Relaxed structures: K2Li2SSe

One point defect at a time was put into K2Li2SSe: Li vacancy; K vacancy (14-fold site); S-on-Se antisite. The perfect cell has 24 atoms. Its lattice was held, and the atoms relaxed.

K2Li2SSe (P4mm), relaxed in r2SCAN:
{"group": "P4mm", "cell": {"a": 4.404, "c": 7.094}, "sites": [["K", "1a", 0, 0, 0.9986], ["K", "1b", 0.5, 0.5, 0.3185], ["Li", "2c", 0, 0.5, 0.6706], ["S", "1b", 0.5, 0.5, 0.8525], ["Se", "1a", 0, 0, 0.4719]]}

A neutral Li vacancy in K2Li2SSe (P4mm), 24-atom cell, spin-polarized, relaxed in r2SCAN:
{"group": "Imm2", "cell": {"a": 8.808, "b": 8.808, "c": 14.188}, "sites": [["K", "4c", 0.2445, 0.5, 0.3347], ["K", "4c", 0.248, 0.5, 0.8424], ["K", "4d", 0, 0.253, 0.4984], ["K", "4d", 0, 0.2674, 0.011], ["Li", "2a", 0, 0, 0.1582], ["Li", "2a", 0, 0, 0.6665], ["Li", "2b", 0, 0.5, 0.6653], ["Li", "8e", 0.2461, 0.2502, 0.6641], ["S", "4c", 0.2326, 0, 0.5727], ["S", "4c", 0.2484, 0.5, 0.5726], ["Se", "4d", 0, 0.2394, 0.2626], ["Se", "4d", 0, 0.2514, 0.7674]]}

A neutral Li vacancy in K2Li2SSe (P4mm), 24-atom cell, spin-polarized, relaxed in PBEsol:
{"group": "Imm2", "cell": {"a": 8.721, "b": 8.721, "c": 14.111}, "sites": [["K", "4c", 0.2446, 0.5, 0.3348], ["K", "4c", 0.2492, 0.5, 0.8418], ["K", "4d", 0, 0.2526, 0.4982], ["K", "4d", 0, 0.2677, 0.0113], ["Li", "2a", 0, 0, 0.159], ["Li", "2a", 0, 0, 0.6662], ["Li", "2b", 0, 0.5, 0.6651], ["Li", "8e", 0.2462, 0.2496, 0.664], ["S", "4c", 0.2327, 0, 0.5724], ["S", "4c", 0.2482, 0.5, 0.5729], ["Se", "4d", 0, 0.2412, 0.2625], ["Se", "4d", 0, 0.2513, 0.7679]]}

A neutral K vacancy (14-fold site) in K2Li2SSe (P4mm), 24-atom cell, spin-polarized, relaxed in r2SCAN:
{"group": "I4mm", "cell": {"a": 8.808, "c": 14.188}, "sites": [["K", "2a", 0, 0, 0.5017], ["K", "4b", 0, 0.5, 0.0018], ["K", "8c", 0.2426, 0.2426, 0.8461], ["Li", "8d", 0, 0.2366, 0.1563], ["Li", "8d", 0, 0.2508, 0.6644], ["S", "8c", 0.2457, 0.2457, 0.5768], ["Se", "2a", 0, 0, 0.2691], ["Se", "2a", 0, 0, 0.7584], ["Se", "4b", 0, 0.5, 0.2633]]}

A neutral K vacancy (14-fold site) in K2Li2SSe (P4mm), 24-atom cell, spin-polarized, relaxed in PBEsol:
{"group": "I4mm", "cell": {"a": 8.721, "c": 14.111}, "sites": [["K", "2a", 0, 0, 0.5016], ["K", "4b", 0, 0.5, 0.0021], ["K", "8c", 0.2425, 0.2425, 0.846], ["Li", "8d", 0, 0.2374, 0.1564], ["Li", "8d", 0, 0.2495, 0.6642], ["S", "8c", 0.2452, 0.2452, 0.5765], ["Se", "2a", 0, 0, 0.2693], ["Se", "2a", 0, 0, 0.7599], ["Se", "4b", 0, 0.5, 0.2632]]}

A neutral S-on-Se antisite in K2Li2SSe (P4mm), 24-atom cell, relaxed in r2SCAN:
{"group": "I4mm", "cell": {"a": 8.808, "c": 14.188}, "sites": [["K", "2a", 0, 0, 0.4977], ["K", "2a", 0, 0, 0.9993], ["K", "4b", 0, 0.5, 0.0026], ["K", "8c", 0.2472, 0.2472, 0.3396], ["Li", "8d", 0, 0.2442, 0.1661], ["Li", "8d", 0, 0.2497, 0.665], ["S", "2a", 0, 0, 0.2587], ["S", "8c", 0.25, 0.25, 0.5742], ["Se", "2a", 0, 0, 0.7647], ["Se", "4b", 0, 0.5, 0.2647]]}

A neutral S-on-Se antisite in K2Li2SSe (P4mm), 24-atom cell, relaxed in PBEsol:
{"group": "I4mm", "cell": {"a": 8.721, "c": 14.111}, "sites": [["K", "2a", 0, 0, 0.4981], ["K", "2a", 0, 0, 0.9993], ["K", "4b", 0, 0.5, 0.0026], ["K", "8c", 0.2471, 0.2471, 0.3395], ["Li", "8d", 0, 0.2442, 0.1661], ["Li", "8d", 0, 0.2497, 0.6649], ["S", "2a", 0, 0, 0.2592], ["S", "8c", 0.2499, 0.2499, 0.574], ["Se", "2a", 0, 0, 0.7652], ["Se", "4b", 0, 0.5, 0.265]]}
